Relaxed structures: SnSi7

A uniaxial stress strained SnSi7 along [100]. Positive strain is tensile. Indices refer to the conventional cell of the ordered crystal (Cm). On the hexagonal axes of the simpler crystal in which Si and Sn aren't told apart, [100] is of the type <10-12>. The atoms and the rest of the lattice relaxed, so that the only stress is the imposed one.

SnSi7 (Cm), +1.5% uniaxial strain along [100], relaxed in r2SCAN (VASP):
{"group": "Cm", "cell": {"a": 14.684, "b": 3.918, "c": 6.815, "beta": 116.74}, "sites": [["Si", "2a", 0.0277, 0, 0.3606], ["Si", "2a", 0.0359, 0.5, 0.8692], ["Si", "2a", 0.2084, 0, 0.5593], ["Si", "2a", 0.218, 0.5, 0.0361], ["Si", "2a", 0.2808, 0, 0.9438], ["Si", "2a", 0.4671, 0, 0.1316], ["Si", "2a", 0.4788, 0.5, 0.6482], ["Sn", "2a", 0.2832, 0.5, 0.4513]]}

SnSi7 (Cm), +1.5% uniaxial strain along [100], relaxed in PBEsol (VASP):
{"group": "Cm", "cell": {"a": 14.643, "b": 3.914, "c": 6.798, "beta": 116.73}, "sites": [["Si", "2a", 0.0271, 0, 0.3592], ["Si", "2a", 0.0362, 0.5, 0.8695], ["Si", "2a", 0.2079, 0, 0.5589], ["Si", "2a", 0.2184, 0.5, 0.0368], ["Si", "2a", 0.2809, 0, 0.9438], ["Si", "2a", 0.4669, 0, 0.1309], ["Si", "2a", 0.4792, 0.5, 0.6486], ["Sn", "2a", 0.2835, 0.5, 0.4522]]}

SnSi7 (Cm), +3% uniaxial strain along [100], relaxed in r2SCAN (VASP):
{"group": "Cm", "cell": {"a": 14.68, "b": 3.912, "c": 6.824, "beta": 115.73}, "sites": [["Si", "2a", 0.0282, 0, 0.3608], ["Si", "2a", 0.0361, 0.5, 0.869], ["Si", "2a", 0.2082, 0, 0.5597], ["Si", "2a", 0.2176, 0.5, 0.0365], ["Si", "2a", 0.2808, 0, 0.9428], ["Si", "2a", 0.467, 0, 0.1322], ["Si", "2a", 0.4785, 0.5, 0.6485], ["Sn", "2a", 0.2837, 0.5, 0.4504]]}

SnSi7 (Cm), +3% uniaxial strain along [100], relaxed in PBEsol (VASP):
{"group": "Cm", "cell": {"a": 14.633, "b": 3.907, "c": 6.806, "beta": 115.69}, "sites": [["Si", "2a", 0.0276, 0, 0.3595], ["Si", "2a", 0.0364, 0.5, 0.8694], ["Si", "2a", 0.2077, 0, 0.5594], ["Si", "2a", 0.218, 0.5, 0.0372], ["Si", "2a", 0.2809, 0, 0.9427], ["Si", "2a", 0.4667, 0, 0.1316], ["Si", "2a", 0.4789, 0.5, 0.649], ["Sn", "2a", 0.2839, 0.5, 0.4512]]}

SnSi7 (Cm), +4.5% uniaxial strain along [100], relaxed in r2SCAN (VASP):
{"group": "Cm", "cell": {"a": 14.682, "b": 3.906, "c": 6.834, "beta": 114.72}, "sites": [["Si", "2a", 0.0286, 0, 0.361], ["Si", "2a", 0.0362, 0.5, 0.8688], ["Si", "2a", 0.208, 0, 0.5601], ["Si", "2a", 0.2172, 0.5, 0.0369], ["Si", "2a", 0.2807, 0, 0.9419], ["Si", "2a", 0.4668, 0, 0.1328], ["Si", "2a", 0.4783, 0.5, 0.6488], ["Sn", "2a", 0.2841, 0.5, 0.4496]]}

SnSi7 (Cm), +4.5% uniaxial strain along [100], relaxed in PBEsol (VASP):
{"group": "Cm", "cell": {"a": 14.626, "b": 3.898, "c": 6.814, "beta": 114.64}, "sites": [["Si", "2a", 0.0281, 0, 0.3597], ["Si", "2a", 0.0365, 0.5, 0.8693], ["Si", "2a", 0.2074, 0, 0.5599], ["Si", "2a", 0.2175, 0.5, 0.0376], ["Si", "2a", 0.281, 0, 0.9417], ["Si", "2a", 0.4664, 0, 0.1322], ["Si", "2a", 0.4786, 0.5, 0.6494], ["Sn", "2a", 0.2845, 0.5, 0.4502]]}

SnSi7 (Cm), +4.5% uniaxial strain along [100], other dimensions held, relaxed in r2SCAN (VASP):
{"group": "Cm", "cell": {"a": 14.91, "b": 3.926, "c": 6.871, "beta": 115.53}, "sites": [["Si", "2a", 0.0288, 0, 0.3618], ["Si", "2a", 0.0362, 0.5, 0.8691], ["Si", "2a", 0.2082, 0, 0.5595], ["Si", "2a", 0.2172, 0.5, 0.0365], ["Si", "2a", 0.2805, 0, 0.9424], ["Si", "2a", 0.467, 0, 0.1322], ["Si", "2a", 0.4782, 0.5, 0.6478], ["Sn", "2a", 0.2839, 0.5, 0.4507]]}

SnSi7 (Cm), +4.5% uniaxial strain along [100], other dimensions held, relaxed in PBEsol (VASP):
{"group": "Cm", "cell": {"a": 14.875, "b": 3.922, "c": 6.855, "beta": 115.54}, "sites": [["Si", "2a", 0.0283, 0, 0.3607], ["Si", "2a", 0.0365, 0.5, 0.8695], ["Si", "2a", 0.2078, 0, 0.5592], ["Si", "2a", 0.2175, 0.5, 0.0369], ["Si", "2a", 0.2807, 0, 0.9425], ["Si", "2a", 0.4666, 0, 0.1315], ["Si", "2a", 0.4784, 0.5, 0.6482], ["Sn", "2a", 0.2842, 0.5, 0.4515]]}
